Relaxed structures: ScTaO4

Films of ScTaO4 were cut with (010) or (100) faces. Each has the bulk's composition, and bare surfaces. Indices refer to the conventional cell of the ordered crystal (Pmn21). The in-plane lattice was held at the bulk's, and all atoms relaxed.

ScTaO4 (Pmn21), relaxed in HSE06:
{"group": "Pmn2_1", "cell": {"a": 3.914, "b": 6.318, "c": 9.416}, "sites": [["O", "2a", 0, 0.0064, 0.7582], ["O", "2a", 0, 0.2507, 0.0739], ["O", "2a", 0, 0.4889, 0.7563], ["O", "2a", 0, 0.751, 0.4083], ["Sc", "2a", 0, 0.7487, 0.6389], ["Ta", "2a", 0, 0.2486, 0.8644]]}

The (010) surface of ScTaO4 (Pmn21), 12.6 Å film, relaxed in HSE06:
24
Lattice="9.4161 0 0 0 3.9137 0 0 0 25.4726" pbc="T T F"
O 7.036 1.957 6.93
O 3.924 1.957 7.555
Sc 3.471 0 7.926
Ta 5.942 1.957 8.253
O 5.377 0 8.457
O 2.211 0 9.373
O 6.934 1.957 9.833
O 0.906 1.957 10.942
Ta 1.306 0 11.004
Sc 8.157 1.957 11.318
O 8.8 0 11.368
O 2.433 0 12.42
O 7.141 1.957 13.053
O 4.092 1.957 14.105
Sc 3.449 0 14.155
O 5.614 0 14.531
Ta 6.014 1.957 14.468
O 2.226 0 15.64
O 6.92 1.957 16.099
O 0.669 1.957 17.016
Ta 1.233 0 17.22
Sc 8.179 1.957 17.547
O 8.632 0 17.917
O 2.328 0 18.543

The (010) surface of ScTaO4 (Pmn21), 12.6 Å film, relaxed in PBEsol:
24
Lattice="9.3838 0 0 0 3.9128 0 0 0 25.4726" pbc="T T F"
O 7.002 1.956 6.93
O 3.901 1.956 7.538
Sc 3.455 0 7.911
Ta 5.902 1.956 8.263
O 5.349 0 8.476
O 2.214 0 9.367
O 6.918 1.956 9.836
O 0.916 1.956 10.934
Ta 1.306 0 11.004
Sc 8.137 1.956 11.316
O 8.767 0 11.372
O 2.436 0 12.426
O 7.127 1.956 13.047
O 4.075 1.956 14.101
Sc 3.445 0 14.156
O 5.608 0 14.539
Ta 5.998 1.956 14.469
O 2.226 0 15.637
O 6.906 1.956 16.105
O 0.657 1.956 16.997
Ta 1.21 0 17.21
Sc 8.147 1.956 17.562
O 8.593 0 17.935
O 2.31 0 18.542

The (010) surface of ScTaO4 (Pmn21), 12.6 Å film, relaxed in r2SCAN:
24
Lattice="9.4123 0 0 0 3.9194 0 0 0 25.4726" pbc="T T F"
O 7.032 1.96 6.942
O 3.921 1.96 7.531
Sc 3.464 0 7.899
Ta 5.927 1.96 8.265
O 5.366 0 8.47
O 2.206 0 9.351
O 6.925 1.96 9.847
O 0.917 1.96 10.927
Ta 1.31 0 10.992
Sc 8.159 1.96 11.326
O 8.8 0 11.374
O 2.448 0 12.404
O 7.154 1.96 13.069
Sc 3.453 0 14.147
O 4.093 1.96 14.099
O 5.623 0 14.546
Ta 6.016 1.96 14.481
O 2.219 0 15.625
O 6.913 1.96 16.122
O 0.66 1.96 17.003
Ta 1.221 0 17.208
Sc 8.17 1.96 17.574
O 8.628 0 17.941
O 2.325 0 18.53

The (100) surface of ScTaO4 (Pmn21), 7.8 Å film, relaxed in HSE06:
24
Lattice="6.3177 0 0 0 9.4161 0 0 0 18.8691" pbc="T T F"
O 0.04 6.983 6.287
O 3.116 6.984 6.287
O 4.738 0.554 6.449
O 1.579 4.292 6.421
Sc 4.737 8.031 6.688
Ta 1.578 6.083 6.771
Ta 4.739 1.236 8.186
O 3.204 2.264 8.224
O 6.273 2.263 8.224
Sc 1.58 3.386 8.271
O 1.579 5.771 8.594
O 4.738 8.652 8.592
O 4.739 1.063 10.275
O 1.58 3.944 10.277
O 0.045 6.971 10.645
O 3.113 6.972 10.645
Sc 4.738 8.094 10.598
Ta 1.579 5.944 10.683
Ta 4.739 1.375 12.098
Sc 1.58 3.323 12.181
O 1.579 5.262 12.421
O 4.738 9 12.449
O 3.202 2.276 12.582
O 6.277 2.274 12.582

The (100) surface of ScTaO4 (Pmn21), 7.8 Å film, relaxed in PBEsol:
24
Lattice="6.3205 0 0 0 9.3838 0 0 0 18.8691" pbc="T T F"
O 0.032 6.956 6.281
O 3.115 6.963 6.282
O 4.741 0.552 6.437
O 1.58 4.266 6.415
Sc 4.736 8 6.691
Ta 1.575 6.062 6.777
Ta 4.742 1.232 8.181
O 3.204 2.265 8.221
O 6.28 2.263 8.22
Sc 1.581 3.385 8.271
O 1.576 5.744 8.603
O 4.738 8.616 8.589
O 4.744 1.052 10.266
O 1.582 3.924 10.28
O 0.04 6.955 10.649
O 3.117 6.957 10.648
Sc 4.739 8.077 10.598
Ta 1.579 5.924 10.688
Ta 4.745 1.37 12.092
Sc 1.584 3.308 12.178
O 1.58 5.244 12.432
O 4.74 8.958 12.454
O 3.206 2.271 12.587
O 6.288 2.264 12.588

The (100) surface of ScTaO4 (Pmn21), 7.8 Å film, relaxed in r2SCAN:
24
Lattice="6.3323 0 0 0 9.4123 0 0 0 18.8691" pbc="T T F"
O 0.041 6.978 6.277
O 3.122 6.98 6.277
O 4.749 0.561 6.437
O 1.583 4.287 6.411
Sc 4.748 8.026 6.677
Ta 1.582 6.08 6.77
Ta 4.75 1.235 8.181
O 3.212 2.266 8.223
O 6.287 2.265 8.223
Sc 1.583 3.39 8.272
O 1.582 5.763 8.597
O 4.749 8.643 8.584
O 4.75 1.057 10.272
O 1.584 3.937 10.285
O 0.045 6.972 10.646
O 3.12 6.972 10.646
Sc 4.749 8.096 10.597
Ta 1.583 5.942 10.688
Ta 4.751 1.374 12.099
Sc 1.584 3.32 12.192
O 1.583 5.267 12.432
O 4.749 8.993 12.458
O 3.211 2.274 12.592
O 6.292 2.272 12.592
